Relaxed structures: TaNbCo4

A uniaxial stress strained TaNbCo4 along [001]. Positive strain is tensile. The atoms and the rest of the lattice relaxed, so that the only stress is the imposed one.

TaNbCo4 (F-43m), -0.8% uniaxial strain along [001], spin-polarized, relaxed in PBE (VASP):
{"group": "I-4m2", "cell": {"a": 4.764, "c": 6.666}, "sites": [["Co", "8i", 0, 0.2496, 0.6248], ["Nb", "2a", 0, 0, 0], ["Ta", "2c", 0, 0.5, 0.25]]}

TaNbCo4 (F-43m), -1.6% uniaxial strain along [001], spin-polarized, relaxed in PBE (VASP):
{"group": "I-4m2", "cell": {"a": 4.776, "c": 6.612}, "sites": [["Co", "8i", 0, 0.2496, 0.3752], ["Nb", "2a", 0, 0, 0], ["Ta", "2d", 0, 0.5, 0.75]]}

TaNbCo4 (F-43m), -2.4% uniaxial strain along [001], spin-polarized, relaxed in PBE (VASP):
{"group": "I-4m2", "cell": {"a": 4.789, "c": 6.558}, "sites": [["Co", "8i", 0, 0.2496, 0.6248], ["Nb", "2a", 0, 0, 0], ["Ta", "2c", 0, 0.5, 0.25]]}

TaNbCo4 (F-43m), -2.4% uniaxial strain along [001], other dimensions held, spin-polarized, relaxed in PBE (VASP):
{"group": "I-4m2", "cell": {"a": 4.751, "c": 6.558}, "sites": [["Co", "8i", 0, 0.2496, 0.6248], ["Nb", "2a", 0, 0, 0], ["Ta", "2c", 0, 0.5, 0.25]]}
